Zr4Ti2MoBi (Amm2)

Zr4Ti2MoBi was derived from Ti6NbBi (Amm2) by replacing 66.7% of the Ti by Zr in an ordered pattern, then replacing Nb by Mo.

Method
The geometry is from r2SCAN (our DFT code, 500 eV cutoff) under symmetry constraints. Values from the hybrid HSE06 (our DFT code), PBEsol (our DFT code) and the machine-learned potential MACE-MPA-0 follow a separate relaxation.

Computing times, on virtual CPUs of a shared AMD EPYC server
Method | k-points | One run
r2SCAN (our DFT code) | 8×7×7 | 2 min on 1 CPU
r2SCAN (VASP) | 8×7×7 | not given
PBEsol (our DFT code) | 8×7×7 | 73 s on 1 CPU
r2SCAN+SOC (our DFT code) | 8×7×7 | 2.3 min on 2 CPUs
HSE06 (our DFT code) | 7×6×6 | 77 s on 6 CPUs
HSE12s (our DFT code) | 7×6×6 | 88 s on 6 CPUs
MACE-MPA-0 | n/a | under 1 s on 1 CPU
One run is the wall time to compute the 8-atom cell from scratch, at fixed geometry with those k-points, plus any analysis of its bands, orbitals and charges, which differs between methods.

HSE06 tends to make a metal's bands too wide and its moments too large, so a GGA is often nearer to measurement. The density of states is a broadened average over interpolated bands, and can be 20% or more from the value at the Fermi level itself.

Structure
data_Zr4Ti2MoBi
_symmetry_space_group_name_H-M 'Amm2'
_symmetry_Int_Tables_number 38
_cell_length_a 4.68
_cell_length_b 7.234
_cell_length_c 9.837
_cell_angle_alpha 90
_cell_angle_beta 90
_cell_angle_gamma 90
loop_
_atom_site_label
_atom_site_fract_x
_atom_site_fract_y
_atom_site_fract_z
Ti1 0 0 0.9937
Ti2 0.5 0 0.8012
Zr1 0 0.2726 0.26
Zr2 0.5 0.2657 0.0283
Mo1 0 0 0.5179
Bi1 0.5 0 0.272

Properties
Property | r2SCAN | HSE06 | PBEsol | MACE-MPA-0
Formation energy (eV/atom) | −0.055 | −0.061 | −0.056 | −0.032
Volume per atom (Å³) | 20.82 | 20.69 | 20.08 | 20.54
Bulk modulus (GPa) | n/a | n/a | 112 | 107
Density of states at E_F (states/eV per atom) | 0.75 | 0.48 | 0.88 | n/a
Shear modulus (GPa) | n/a | n/a | 34 | 27
Debye temperature from elasticity (K) | n/a | n/a | 254 | 231
Highest phonon at Γ (cm⁻¹) | n/a | n/a | 231 | 191

It has no band gap in r2SCAN, and the states at the Fermi level are mainly Zr d and Ti d. It has none in HSE06 or HSE12s either.

Stability
At 0 K, PBEsol finds no imaginary vibration at the zone centre, though MACE-MPA-0 finds a vibration that is very soft or unstable.